Relaxed structures: Ti6In2N

Films of Ti6In2N with (111) faces were cut to different thicknesses. Each has the bulk's composition, and bare surfaces. Indices refer to the conventional cell of the ordered crystal (Fm-3m). The in-plane lattice was held at the bulk's, and all atoms relaxed.

Ti6In2N (Fm-3m), relaxed in r2SCAN:
{"group": "Fm-3m", "cell": {"a": 8.339}, "sites": [["In", "8c", 0.25, 0.25, 0.25], ["N", "4a", 0, 0, 0], ["Ti", "24e", 0, 0, 0.2548]]}

The (111) surface of Ti6In2N (Fm-3m), 4.8 Å film, relaxed in r2SCAN:
9
Lattice="5.8968 0 0 -2.9484 5.1068 0 0 0 15.4268" pbc="T T F"
In 0 0 6.24
Ti -1.462 2.56 6.589
Ti 1.462 2.56 6.589
Ti 0 5.093 6.589
N 0 3.405 7.713
Ti 0 1.716 8.838
Ti -1.462 4.249 8.838
Ti 1.462 4.249 8.838
In 2.948 1.702 9.187

The (111) surface of Ti6In2N (Fm-3m), 4.8 Å film, relaxed in PBEsol:
9
Lattice="5.8471 0 0 -2.9235 5.0637 0 0 0 15.4268" pbc="T T F"
In 0 0 6.259
Ti -1.448 2.54 6.595
Ti 1.448 2.54 6.595
Ti 0 5.047 6.595
N 0 3.376 7.713
Ti 0 1.704 8.832
Ti -1.448 4.212 8.832
Ti 1.448 4.212 8.832
In 2.924 1.688 9.167

The (111) surface of Ti6In2N (Fm-3m), 9.5 Å film, relaxed in r2SCAN:
18
Lattice="5.8968 0 0 -2.9484 5.1068 0 0 0 20.2011" pbc="T T F"
In 0 0 6.15
Ti -1.454 2.565 6.599
Ti 1.454 2.565 6.599
Ti 0 5.083 6.599
N 0 3.405 7.756
Ti 0 1.623 8.858
Ti -1.543 4.295 8.858
Ti 1.543 4.295 8.858
In 2.948 1.702 8.958
In 0 3.405 11.243
Ti 1.406 0.811 11.343
Ti 4.491 0.811 11.343
Ti 2.948 3.484 11.343
N 2.948 1.702 12.445
Ti 2.948 0.023 13.602
Ti 1.494 2.542 13.602
Ti 4.402 2.542 13.602
In 0 0 14.051

The (111) surface of Ti6In2N (Fm-3m), 9.5 Å film, relaxed in PBEsol:
18
Lattice="5.8471 0 0 -2.9235 5.0637 0 0 0 20.2011" pbc="T T F"
In 0 0 6.191
Ti -1.443 2.543 6.628
Ti 1.443 2.543 6.628
Ti 0 5.042 6.628
N 0 3.376 7.773
Ti 0 1.618 8.877
Ti -1.522 4.255 8.877
Ti 1.522 4.255 8.877
In 2.924 1.688 8.964
In 0 3.376 11.237
Ti 1.401 0.809 11.324
Ti 4.446 0.809 11.324
Ti 2.924 3.446 11.324
N 2.924 1.688 12.428
Ti 2.924 0.022 13.573
Ti 1.481 2.521 13.573
Ti 4.366 2.521 13.573
In 0 0 14.01

The (111) surface of Ti6In2N (Fm-3m), 14.3 Å film, relaxed in r2SCAN:
27
Lattice="5.8968 0 0 -2.9484 5.1068 0 0 0 24.9754" pbc="T T F"
In 0 0 6.14
Ti -1.452 2.566 6.58
Ti 1.452 2.566 6.58
Ti 0 5.082 6.58
N 0 3.405 7.748
Ti 0 1.619 8.85
In 2.948 1.702 8.927
Ti -1.547 4.298 8.85
Ti 1.547 4.298 8.85
In 0 3.405 11.228
Ti 1.428 0.825 11.304
Ti 4.469 0.825 11.304
Ti 2.948 3.458 11.304
N 2.948 1.702 12.488
In 0 0 13.748
Ti -1.428 2.58 13.671
Ti 1.428 2.58 13.671
Ti 0 5.054 13.671
In 2.948 1.702 16.049
Ti 0 1.786 16.125
Ti -1.402 4.214 16.125
Ti 1.402 4.214 16.125
N 0 0 17.228
Ti 1.452 0.839 18.396
Ti 4.444 0.839 18.396
Ti 2.948 3.43 18.396
In 0 3.405 18.835

The (111) surface of Ti6In2N (Fm-3m), 14.3 Å film, relaxed in PBEsol:
27
Lattice="5.8471 0 0 -2.9235 5.0637 0 0 0 24.9754" pbc="T T F"
In 0 0 6.201
Ti -1.438 2.545 6.617
Ti 1.438 2.545 6.617
Ti 0 5.037 6.617
N 0 3.376 7.779
Ti 0 1.618 8.889
In 2.924 1.688 8.938
Ti -1.522 4.255 8.889
Ti 1.522 4.255 8.889
Ti 1.427 0.824 11.296
Ti 4.42 0.824 11.296
In 0 3.376 11.255
Ti 2.924 3.415 11.296
N 2.924 1.688 12.488
In 0 0 13.72
Ti -1.427 2.552 13.679
Ti 1.427 2.552 13.679
Ti 0 5.024 13.679
In 2.924 1.688 16.037
Ti 0 1.757 16.086
Ti -1.402 4.185 16.086
Ti 1.402 4.185 16.086
N 0 0 17.197
Ti 1.438 0.83 18.358
Ti 4.409 0.83 18.358
Ti 2.924 3.403 18.358
In 0 3.376 18.774

The (111) surface of Ti6In2N (Fm-3m), 19.1 Å film, relaxed in r2SCAN:
36
Lattice="5.8968 0 0 -2.9484 5.1068 0 0 0 29.7497" pbc="T T F"
In 0 0 6.125
Ti -1.45 2.568 6.558
Ti 1.45 2.568 6.558
Ti 0 5.078 6.558
N 0 3.405 7.732
Ti 0 1.62 8.836
Ti -1.546 4.297 8.836
Ti 1.546 4.297 8.836
In 2.948 1.702 8.901
In 0 3.405 11.22
Ti 1.437 0.83 11.28
Ti 4.46 0.83 11.28
Ti 2.948 3.448 11.28
N 2.948 1.702 12.482
In 0 0 13.709
Ti -1.426 2.581 13.667
Ti 1.426 2.581 13.667
Ti 0 5.051 13.667
In 2.948 1.702 16.041
Ti 0 1.758 16.082
Ti -1.426 4.228 16.082
Ti 1.426 4.228 16.082
N 0 0 17.268
Ti 1.512 0.873 18.469
Ti 4.385 0.873 18.469
In 0 3.405 18.53
Ti 2.948 3.361 18.469
In 0 0 20.849
Ti 2.948 0.082 20.914
Ti 1.546 2.512 20.914
Ti 4.351 2.512 20.914
N 0 3.405 22.017
Ti 0 1.731 23.191
Ti -1.45 4.241 23.191
Ti 1.45 4.241 23.191
In 2.948 1.702 23.625

The (111) surface of Ti6In2N (Fm-3m), 19.1 Å film, relaxed in PBEsol:
36
Lattice="5.8471 0 0 -2.9235 5.0637 0 0 0 29.7497" pbc="T T F"
In 0 0 6.205
Ti -1.436 2.547 6.615
Ti 1.436 2.547 6.615
Ti 0 5.034 6.615
N 0 3.376 7.781
Ti 0 1.62 8.893
In 2.924 1.688 8.931
Ti -1.521 4.254 8.893
Ti 1.521 4.254 8.893
Ti 1.436 0.829 11.292
Ti 4.411 0.829 11.292
In 0 3.376 11.263
Ti 2.924 3.406 11.292
N 2.924 1.688 12.499
In 0 0 13.7
Ti -1.426 2.553 13.689
Ti 1.426 2.553 13.689
Ti 0 5.022 13.689
In 2.924 1.688 16.05
Ti 0 1.73 16.061
Ti -1.426 4.199 16.061
Ti 1.426 4.199 16.061
N 0 0 17.251
Ti 1.488 0.859 18.458
Ti 4.359 0.859 18.458
Ti 2.924 3.346 18.458
In 0 3.376 18.486
In 0 0 20.818
Ti 2.924 0.068 20.857
Ti 1.521 2.498 20.857
Ti 4.326 2.498 20.857
N 0 3.376 21.969
Ti 0 1.718 23.135
Ti -1.436 4.205 23.135
Ti 1.436 4.205 23.135
In 2.924 1.688 23.545
